Relaxed structures: TaVMoC2

Films of TaVMoC2 with (11-20) faces were cut to different thicknesses. Each has the bulk's composition, and bare surfaces. The in-plane lattice was held at the bulk's, and all atoms relaxed.

The (11-20) surface of TaVMoC2 (R3m), 4.5 Å film, relaxed in r2SCAN:
15
Lattice="7.3502 -0.0022 0 -1.2577 5.1171 0 0 0 16.0227" pbc="T T F"
C 5.896 0.718 6.474
C 0.129 4.436 6.511
Ta 2.2 1.179 6.55
Mo 3.932 4.041 6.727
V 6.724 2.499 6.792
Mo 4.434 1.263 8.011
C 0.841 1.83 8.011
C 5.3 3.17 8.011
Ta 1.563 3.833 8.011
V -1.158 5.079 8.011
V 6.724 2.499 9.23
Mo 3.932 4.041 9.296
C 5.896 0.718 9.549
Ta 2.2 1.179 9.472
C 0.129 4.436 9.512

The (11-20) surface of TaVMoC2 (R3m), 4.5 Å film, relaxed in PBEsol:
15
Lattice="7.3117 -0.0001 0 -1.2496 5.0842 0 0 0 16.0227" pbc="T T F"
C 5.866 0.685 6.491
C 0.14 4.425 6.518
Ta 2.16 1.222 6.561
Mo 3.941 3.953 6.704
V 6.685 2.496 6.763
Mo 4.445 1.222 8.011
C 0.789 1.86 8.011
C 5.291 3.134 8.011
Ta 1.561 3.841 8.011
V -1.173 5.052 8.011
V 6.685 2.496 9.26
Mo 3.941 3.953 9.319
C 5.866 0.685 9.531
Ta 2.16 1.222 9.461
C 0.14 4.425 9.504

The (11-20) surface of TaVMoC2 (R3m), 4.5 Å film, relaxed in r2SCAN+SOC:
15
Lattice="7.3497 -0.0018 0 -1.2573 5.1157 0 0 0 16.0227" pbc="T T F"
C 5.897 0.715 6.475
C 0.13 4.433 6.51
Ta 2.2 1.177 6.553
Mo 3.93 4.038 6.721
V 6.723 2.502 6.793
Mo 4.441 1.263 8.011
C 0.841 1.832 8.011
C 5.296 3.172 8.011
Ta 1.564 3.834 8.011
V -1.162 5.079 8.011
V 6.723 2.502 9.23
Mo 3.93 4.038 9.301
C 5.897 0.715 9.548
Ta 2.2 1.177 9.47
C 0.13 4.433 9.513

The (11-20) surface of TaVMoC2 (R3m), 6.0 Å film, relaxed in r2SCAN:
20
Lattice="7.3502 -0.0022 0 -1.2577 5.1171 0 0 0 17.534" pbc="T T F"
C 5.918 0.691 6.433
C 0.126 4.465 6.483
Ta 2.174 1.214 6.558
Mo 3.969 3.977 6.647
V 6.701 2.535 6.743
Mo 4.557 1.216 7.987
C 0.765 1.897 7.972
C 5.299 3.155 7.953
Ta 1.559 3.877 7.959
V -1.233 5.106 7.989
V -0.604 2.547 9.545
Mo 3.929 3.774 9.547
C 5.928 0.596 9.581
Ta 2.188 1.319 9.575
C 0.136 4.456 9.562
V 6.072 5.094 10.791
Mo 4.598 1.418 10.887
Ta 1.545 3.772 10.976
C 0.755 1.906 11.051
C 5.289 3.25 11.101

The (11-20) surface of TaVMoC2 (R3m), 6.0 Å film, relaxed in PBEsol:
20
Lattice="7.3117 -0.0001 0 -1.2496 5.0842 0 0 0 17.534" pbc="T T F"
C 5.889 0.676 6.452
C 0.117 4.443 6.496
Ta 2.154 1.222 6.563
Mo 3.964 3.933 6.65
V 6.667 2.528 6.751
Mo 4.543 1.2 7.997
C 0.759 1.889 7.987
C 5.273 3.137 7.978
Ta 1.549 3.862 7.966
V -1.228 5.072 8.019
V -0.603 2.53 9.515
Mo 3.918 3.742 9.537
C 0.134 4.432 9.547
C 5.898 0.595 9.556
Ta 2.173 1.32 9.568
V 6.042 5.07 10.783
Mo 4.589 1.391 10.884
C 0.741 1.901 11.038
Ta 1.53 3.764 10.971
C 5.264 3.218 11.082

The (11-20) surface of TaVMoC2 (R3m), 6.0 Å film, relaxed in r2SCAN+SOC:
20
Lattice="7.3497 -0.0018 0 -1.2573 5.1157 0 0 0 17.534" pbc="T T F"
C 5.919 0.69 6.434
C 0.127 4.464 6.482
Ta 2.173 1.215 6.558
Mo 3.967 3.973 6.648
V 6.702 2.534 6.742
Mo 4.559 1.215 7.987
C 0.765 1.899 7.973
C 5.3 3.154 7.953
Ta 1.557 3.879 7.96
V -1.235 5.105 7.987
V -0.606 2.547 9.547
Mo 3.93 3.773 9.547
C 5.928 0.596 9.581
Ta 2.185 1.321 9.574
C 0.136 4.456 9.561
V 6.073 5.092 10.792
Mo 4.595 1.415 10.886
Ta 1.544 3.773 10.976
C 0.756 1.906 11.052
C 5.29 3.247 11.1

The (11-20) surface of TaVMoC2 (R3m), 7.6 Å film, relaxed in r2SCAN:
25
Lattice="7.3502 -0.0022 0 -1.2577 5.1171 0 0 0 19.0454" pbc="T T F"
C 5.919 0.693 6.413
C 0.14 4.46 6.467
Ta 2.156 1.214 6.552
V 6.692 2.543 6.739
Mo 3.968 3.967 6.657
V 7.34 0.004 8.02
Mo 4.571 1.186 7.994
C 0.745 1.934 7.96
C 5.318 3.143 7.974
Ta 1.565 3.904 7.958
C 5.945 0.599 9.523
Ta 2.116 1.353 9.523
V -0.607 2.525 9.523
Mo 4.017 3.764 9.523
C 0.139 4.479 9.523
V 7.34 0.004 11.025
Mo 4.571 1.186 11.051
C 0.745 1.934 11.085
C 5.318 3.143 11.071
Ta 1.565 3.904 11.087
V 6.692 2.543 12.306
Mo 3.968 3.967 12.388
Ta 2.156 1.214 12.494
C 5.919 0.693 12.632
C 0.14 4.46 12.579

The (11-20) surface of TaVMoC2 (R3m), 7.6 Å film, relaxed in PBEsol:
25
Lattice="7.3117 -0.0001 0 -1.2496 5.0842 0 0 0 19.0454" pbc="T T F"
C 5.89 0.675 6.433
C 0.124 4.437 6.482
Ta 2.138 1.222 6.565
Mo 3.964 3.923 6.668
V 6.658 2.535 6.752
V 7.302 0.006 8.044
Mo 4.563 1.173 8.012
C 0.735 1.924 7.979
C 5.294 3.126 7.999
Ta 1.551 3.888 7.97
C 5.912 0.594 9.523
Ta 2.112 1.358 9.523
V -0.603 2.513 9.523
Mo 3.994 3.73 9.523
C 0.137 4.456 9.523
V 7.302 0.006 11.001
Mo 4.563 1.173 11.033
C 5.294 3.126 11.047
C 0.735 1.924 11.066
Ta 1.551 3.888 11.075
V 6.658 2.535 12.293
Mo 3.964 3.923 12.378
Ta 2.138 1.222 12.48
C 5.89 0.675 12.613
C 0.124 4.437 12.564

The (11-20) surface of TaVMoC2 (R3m), 7.6 Å film, relaxed in r2SCAN+SOC:
25
Lattice="7.3497 -0.0018 0 -1.2573 5.1157 0 0 0 19.0454" pbc="T T F"
C 5.919 0.692 6.416
C 0.14 4.46 6.468
Ta 2.157 1.218 6.554
V 6.693 2.542 6.74
Mo 3.966 3.962 6.658
V 7.339 0.003 8.015
Mo 4.572 1.185 7.994
C 0.745 1.935 7.962
C 5.318 3.141 7.975
Ta 1.564 3.905 7.959
C 5.946 0.597 9.523
Ta 2.115 1.353 9.523
V -0.607 2.525 9.523
Mo 4.018 3.762 9.523
C 0.139 4.478 9.523
V 7.339 0.003 11.03
Mo 4.572 1.185 11.051
C 0.745 1.935 11.083
C 5.318 3.141 11.071
Ta 1.564 3.905 11.086
V 6.693 2.542 12.305
Mo 3.966 3.962 12.387
Ta 2.157 1.218 12.491
C 5.919 0.692 12.629
C 0.14 4.46 12.578

The (11-20) surface of TaVMoC2 (R3m), 9.1 Å film, relaxed in r2SCAN:
30
Lattice="7.3502 -0.0022 0 -1.2577 5.1171 0 0 0 20.5567" pbc="T T F"
C 5.925 0.686 6.418
Ta 2.12 1.225 6.528
C 0.149 4.459 6.457
Mo 3.957 3.965 6.645
V 6.706 2.531 6.736
C 5.307 3.141 7.943
Ta 1.573 3.91 7.938
V 7.336 0.006 8.046
Mo 4.561 1.193 7.982
C 0.745 1.933 7.973
C 5.956 0.582 9.516
Ta 2.14 1.379 9.513
V -0.619 2.532 9.523
Mo 4.015 3.756 9.548
C 0.127 4.506 9.506
Mo 4.644 1.197 11.008
C 5.328 3.141 11.04
Ta 1.511 3.937 11.044
V -1.248 5.09 11.034
C 0.755 1.948 11.05
V 6.707 2.564 12.51
C 5.935 0.582 12.614
Ta 2.202 1.352 12.619
Mo 3.932 3.751 12.575
C 0.116 4.492 12.583
V 6.077 5.089 13.82
Mo 4.586 1.406 13.912
Ta 1.491 3.783 14.029
C 0.778 1.9 14.1
C 5.296 3.244 14.139

The (11-20) surface of TaVMoC2 (R3m), 9.1 Å film, relaxed in PBEsol:
30
Lattice="7.3117 -0.0001 0 -1.2496 5.0842 0 0 0 20.5567" pbc="T T F"
C 5.893 0.674 6.436
C 0.132 4.435 6.477
Ta 2.117 1.227 6.553
Mo 3.95 3.926 6.663
V 6.667 2.525 6.755
Mo 4.558 1.179 8.005
C 0.735 1.922 7.991
C 5.28 3.125 7.976
Ta 1.557 3.89 7.96
V 7.302 0.007 8.056
C 5.928 0.579 9.52
Ta 2.129 1.378 9.517
V -0.616 2.518 9.528
C 0.121 4.48 9.508
Mo 3.994 3.728 9.553
Mo 4.619 1.186 11.004
C 0.746 1.938 11.049
C 5.304 3.122 11.037
Ta 1.504 3.92 11.04
V -1.241 5.06 11.029
V 6.677 2.549 12.501
C 5.904 0.583 12.58
Ta 2.181 1.348 12.597
Mo 3.933 3.721 12.552
C 0.11 4.464 12.566
V 6.042 5.067 13.802
Mo 4.575 1.384 13.894
Ta 1.492 3.769 14.004
C 0.757 1.893 14.08
C 5.269 3.216 14.121

The (11-20) surface of TaVMoC2 (R3m), 9.1 Å film, relaxed in r2SCAN+SOC:
30
Lattice="7.3497 -0.0018 0 -1.2573 5.1157 0 0 0 20.5567" pbc="T T F"
C 5.925 0.684 6.42
Ta 2.121 1.227 6.53
C 0.15 4.458 6.457
Mo 3.956 3.96 6.647
V 6.707 2.531 6.737
C 5.308 3.14 7.944
Ta 1.571 3.912 7.94
V 7.336 0.006 8.046
Mo 4.561 1.192 7.982
C 0.746 1.934 7.974
C 5.957 0.582 9.517
Ta 2.14 1.38 9.514
V -0.619 2.532 9.523
Mo 4.014 3.754 9.549
C 0.126 4.506 9.507
Mo 4.643 1.196 11.008
C 0.755 1.948 11.05
C 5.328 3.14 11.04
Ta 1.511 3.937 11.043
V -1.248 5.089 11.033
V 6.707 2.564 12.511
C 5.936 0.582 12.613
Ta 2.199 1.354 12.617
Mo 3.932 3.75 12.575
C 0.117 4.492 12.583
V 6.078 5.088 13.82
Mo 4.584 1.403 13.909
Ta 1.492 3.785 14.027
C 0.779 1.9 14.1
C 5.296 3.242 14.136
